Relaxed structures: Rh3PtAl4

Hydrostatic pressure was applied to Rh3PtAl4. The atoms and the lattice relaxed at each pressure.

Rh3PtAl4 (Pmmm), relaxed in LDA (VASP):
{"group": "Pmmm", "cell": {"a": 3.183, "b": 4.078, "c": 8.153}, "sites": [["Al", "1f", 0.5, 0.5, 0], ["Al", "1h", 0.5, 0.5, 0.5], ["Al", "2s", 0.5, 0, 0.2443], ["Pt", "1c", 0, 0, 0.5], ["Rh", "1a", 0, 0, 0], ["Rh", "2r", 0, 0.5, 0.2522]]}

Rh3PtAl4 (Pmmm), relaxed in BEEF-vdW (VASP):
{"group": "Pmmm", "cell": {"a": 3.228, "b": 4.158, "c": 8.312}, "sites": [["Al", "1f", 0.5, 0.5, 0], ["Al", "1h", 0.5, 0.5, 0.5], ["Al", "2s", 0.5, 0, 0.2444], ["Pt", "1c", 0, 0, 0.5], ["Rh", "1a", 0, 0, 0], ["Rh", "2r", 0, 0.5, 0.2525]]}

Rh3PtAl4 (Pmmm), relaxed in r2SCAN+D3(BJ)+SOC (our DFT code):
{"group": "Pmmm", "cell": {"a": 3.182, "b": 4.093, "c": 8.182}, "sites": [["Al", "1f", 0.5, 0.5, 0], ["Al", "1h", 0.5, 0.5, 0.5], ["Al", "2s", 0.5, 0, 0.2448], ["Pt", "1c", 0, 0, 0.5], ["Rh", "1a", 0, 0, 0], ["Rh", "2r", 0, 0.5, 0.2523]]}

Rh3PtAl4 (Pmmm), relaxed in HSE12 (our DFT code):
{"group": "Pmmm", "cell": {"a": 3.189, "b": 4.09, "c": 8.19}, "sites": [["Al", "1f", 0.5, 0.5, 0], ["Al", "1h", 0.5, 0.5, 0.5], ["Al", "2s", 0.5, 0, 0.2428], ["Pt", "1c", 0, 0, 0.5], ["Rh", "1a", 0, 0, 0], ["Rh", "2r", 0, 0.5, 0.253]]}

Rh3PtAl4 (Pmmm), at 1.5 GPa, relaxed in r2SCAN (our DFT code):
{"group": "Pmmm", "cell": {"a": 3.186, "b": 4.107, "c": 8.211}, "sites": [["Al", "1f", 0.5, 0.5, 0], ["Al", "1h", 0.5, 0.5, 0.5], ["Al", "2s", 0.5, 0, 0.2446], ["Pt", "1c", 0, 0, 0.5], ["Rh", "1a", 0, 0, 0], ["Rh", "2r", 0, 0.5, 0.2523]]}

Rh3PtAl4 (Pmmm), at 1.5 GPa, relaxed in PBEsol (our DFT code):
{"group": "Pmmm", "cell": {"a": 3.19, "b": 4.092, "c": 8.182}, "sites": [["Al", "1f", 0.5, 0.5, 0], ["Al", "1h", 0.5, 0.5, 0.5], ["Al", "2s", 0.5, 0, 0.2444], ["Pt", "1c", 0, 0, 0.5], ["Rh", "1a", 0, 0, 0], ["Rh", "2r", 0, 0.5, 0.2524]]}

Rh3PtAl4 (Pmmm), at 1.5 GPa, relaxed in BEEF-vdW (VASP):
{"group": "Pmmm", "cell": {"a": 3.218, "b": 4.148, "c": 8.292}, "sites": [["Al", "1f", 0.5, 0.5, 0], ["Al", "1h", 0.5, 0.5, 0.5], ["Al", "2s", 0.5, 0, 0.2444], ["Pt", "1c", 0, 0, 0.5], ["Rh", "1a", 0, 0, 0], ["Rh", "2r", 0, 0.5, 0.2524]]}

Rh3PtAl4 (Pmmm), at 1.5 GPa, relaxed in r2SCAN+D3(BJ)+SOC (our DFT code):
{"group": "Pmmm", "cell": {"a": 3.173, "b": 4.085, "c": 8.166}, "sites": [["Al", "1f", 0.5, 0.5, 0], ["Al", "1h", 0.5, 0.5, 0.5], ["Al", "2s", 0.5, 0, 0.2448], ["Pt", "1c", 0, 0, 0.5], ["Rh", "1a", 0, 0, 0], ["Rh", "2r", 0, 0.5, 0.2522]]}

Rh3PtAl4 (Pmmm), at 1.5 GPa, relaxed in HSE06 (our DFT code):
{"group": "Pmmm", "cell": {"a": 3.187, "b": 4.087, "c": 8.185}, "sites": [["Al", "1f", 0.5, 0.5, 0], ["Al", "1h", 0.5, 0.5, 0.5], ["Al", "2s", 0.5, 0, 0.243], ["Pt", "1c", 0, 0, 0.5], ["Rh", "1a", 0, 0, 0], ["Rh", "2r", 0, 0.5, 0.253]]}

Rh3PtAl4 (Pmmm), at 3 GPa, relaxed in r2SCAN (our DFT code):
{"group": "Pmmm", "cell": {"a": 3.177, "b": 4.098, "c": 8.193}, "sites": [["Al", "1f", 0.5, 0.5, 0], ["Al", "1h", 0.5, 0.5, 0.5], ["Al", "2s", 0.5, 0, 0.2445], ["Pt", "1c", 0, 0, 0.5], ["Rh", "1a", 0, 0, 0], ["Rh", "2r", 0, 0.5, 0.2522]]}

Rh3PtAl4 (Pmmm), at 3 GPa, relaxed in PBEsol (our DFT code):
{"group": "Pmmm", "cell": {"a": 3.181, "b": 4.084, "c": 8.165}, "sites": [["Al", "1f", 0.5, 0.5, 0], ["Al", "1h", 0.5, 0.5, 0.5], ["Al", "2s", 0.5, 0, 0.2444], ["Pt", "1c", 0, 0, 0.5], ["Rh", "1a", 0, 0, 0], ["Rh", "2r", 0, 0.5, 0.2523]]}

Rh3PtAl4 (Pmmm), at 3 GPa, relaxed in BEEF-vdW (VASP):
{"group": "Pmmm", "cell": {"a": 3.208, "b": 4.139, "c": 8.273}, "sites": [["Al", "1f", 0.5, 0.5, 0], ["Al", "1h", 0.5, 0.5, 0.5], ["Al", "2s", 0.5, 0, 0.2444], ["Pt", "1c", 0, 0, 0.5], ["Rh", "1a", 0, 0, 0], ["Rh", "2r", 0, 0.5, 0.2523]]}

Rh3PtAl4 (Pmmm), at 3 GPa, relaxed in r2SCAN+D3(BJ)+SOC (our DFT code):
{"group": "Pmmm", "cell": {"a": 3.165, "b": 4.077, "c": 8.149}, "sites": [["Al", "1f", 0.5, 0.5, 0], ["Al", "1h", 0.5, 0.5, 0.5], ["Al", "2s", 0.5, 0, 0.2448], ["Pt", "1c", 0, 0, 0.5], ["Rh", "1a", 0, 0, 0], ["Rh", "2r", 0, 0.5, 0.2522]]}

Rh3PtAl4 (Pmmm), at 3 GPa, relaxed in HSE06 (our DFT code):
{"group": "Pmmm", "cell": {"a": 3.179, "b": 4.079, "c": 8.168}, "sites": [["Al", "1f", 0.5, 0.5, 0], ["Al", "1h", 0.5, 0.5, 0.5], ["Al", "2s", 0.5, 0, 0.243], ["Pt", "1c", 0, 0, 0.5], ["Rh", "1a", 0, 0, 0], ["Rh", "2r", 0, 0.5, 0.2529]]}

Rh3PtAl4 (Pmmm), at 6 GPa, relaxed in r2SCAN (our DFT code):
{"group": "Pmmm", "cell": {"a": 3.162, "b": 4.082, "c": 8.16}, "sites": [["Al", "1f", 0.5, 0.5, 0], ["Al", "1h", 0.5, 0.5, 0.5], ["Al", "2s", 0.5, 0, 0.2445], ["Pt", "1c", 0, 0, 0.5], ["Rh", "1a", 0, 0, 0], ["Rh", "2r", 0, 0.5, 0.2522]]}

Rh3PtAl4 (Pmmm), at 6 GPa, relaxed in PBEsol (our DFT code):
{"group": "Pmmm", "cell": {"a": 3.165, "b": 4.068, "c": 8.132}, "sites": [["Al", "1f", 0.5, 0.5, 0], ["Al", "1h", 0.5, 0.5, 0.5], ["Al", "2s", 0.5, 0, 0.2444], ["Pt", "1c", 0, 0, 0.5], ["Rh", "1a", 0, 0, 0], ["Rh", "2r", 0, 0.5, 0.2522]]}

Rh3PtAl4 (Pmmm), at 6 GPa, relaxed in LDA (VASP):
{"group": "Pmmm", "cell": {"a": 3.151, "b": 4.047, "c": 8.09}, "sites": [["Al", "1f", 0.5, 0.5, 0], ["Al", "1h", 0.5, 0.5, 0.5], ["Al", "2s", 0.5, 0, 0.2443], ["Pt", "1c", 0, 0, 0.5], ["Rh", "1a", 0, 0, 0], ["Rh", "2r", 0, 0.5, 0.2521]]}

Rh3PtAl4 (Pmmm), at 6 GPa, relaxed in BEEF-vdW (VASP):
{"group": "Pmmm", "cell": {"a": 3.191, "b": 4.12, "c": 8.235}, "sites": [["Al", "1f", 0.5, 0.5, 0], ["Al", "1h", 0.5, 0.5, 0.5], ["Al", "2s", 0.5, 0, 0.2444], ["Pt", "1c", 0, 0, 0.5], ["Rh", "1a", 0, 0, 0], ["Rh", "2r", 0, 0.5, 0.2522]]}

Rh3PtAl4 (Pmmm), at 6 GPa, relaxed in r2SCAN+D3(BJ)+SOC (our DFT code):
{"group": "Pmmm", "cell": {"a": 3.15, "b": 4.061, "c": 8.117}, "sites": [["Al", "1f", 0.5, 0.5, 0], ["Al", "1h", 0.5, 0.5, 0.5], ["Al", "2s", 0.5, 0, 0.2448], ["Pt", "1c", 0, 0, 0.5], ["Rh", "1a", 0, 0, 0], ["Rh", "2r", 0, 0.5, 0.2521]]}

Rh3PtAl4 (Pmmm), at 6 GPa, relaxed in HSE12 (our DFT code):
{"group": "Pmmm", "cell": {"a": 3.156, "b": 4.058, "c": 8.125}, "sites": [["Al", "1f", 0.5, 0.5, 0], ["Al", "1h", 0.5, 0.5, 0.5], ["Al", "2s", 0.5, 0, 0.2428], ["Pt", "1c", 0, 0, 0.5], ["Rh", "1a", 0, 0, 0], ["Rh", "2r", 0, 0.5, 0.2529]]}

Rh3PtAl4 (Pmmm), at 6 GPa, relaxed in HSE06 (our DFT code):
{"group": "Pmmm", "cell": {"a": 3.161, "b": 4.064, "c": 8.137}, "sites": [["Al", "1f", 0.5, 0.5, 0], ["Al", "1h", 0.5, 0.5, 0.5], ["Al", "2s", 0.5, 0, 0.2429], ["Pt", "1c", 0, 0, 0.5], ["Rh", "1a", 0, 0, 0], ["Rh", "2r", 0, 0.5, 0.2528]]}
